Trigonal Al4As3Bi from first principles

Al4As3Bi was derived from Al4As3Sb (P3m1; itself made from AlAs by substitution) by replacing Sb by Bi.

VASP relaxed the cell in PBEsol, with PBE PAW potentials (Al, As, Bi_d), a 450 eV cutoff, Gaussian smearing of 0.02 eV. That geometry also served for r2SCAN+D3(BJ) (GPAW). A copy was also relaxed with the machine-learned potential SevenNet-l3i5+D3(BJ).

Computing times, on virtual CPUs of a shared server
Method | k-points | One run
PBEsol (VASP) | 7×7×2 | not given
r2SCAN+D3(BJ) (GPAW) | 7×7×2 | 88 s on 4 CPUs
SevenNet-l3i5+D3(BJ) | n/a | under 1 s on 1 CPU
One run is the wall time to compute the 8-atom cell from scratch, at fixed geometry with those k-points, plus any analysis of its bands, orbitals and charges, which differs between methods.

Spin-orbit coupling is left out of the properties listed below, though the crystal holds Bi.

The crystal is trigonal (P3m1). Its primitive cell in fractional coordinates:
a, b, c = 4.118, 4.118, 13.588 Å; α, β, γ = 90°, 90°, 120°
Al 0.3333 0.6667 0.994
Al 0.6667 0.3333 0.7548
Al 0.3333 0.6667 0.5166
Al 0.6667 0.3333 0.2318
As 0.3333 0.6667 0.8117
As 0.6667 0.3333 0.5725
As 0.6667 0.3333 0.0505
Bi 0.3333 0.6667 0.3161

At 0 K, PBEsol finds no imaginary vibration at the zone centre.

Property | PBEsol | SevenNet-l3i5+D3(BJ) | r2SCAN+D3(BJ)
Band gap (eV) | 0.00 | n/a | 0.31
Formation energy (eV/atom) | −0.244 | −0.240 | n/a
Volume per atom (Å³) | 24.95 | 24.85 | n/a
Bulk modulus (GPa) | 62 | 60 | n/a
Highest TO phonon at Γ (cm⁻¹) | 353 | 345 | n/a

It has no band gap in PBEsol.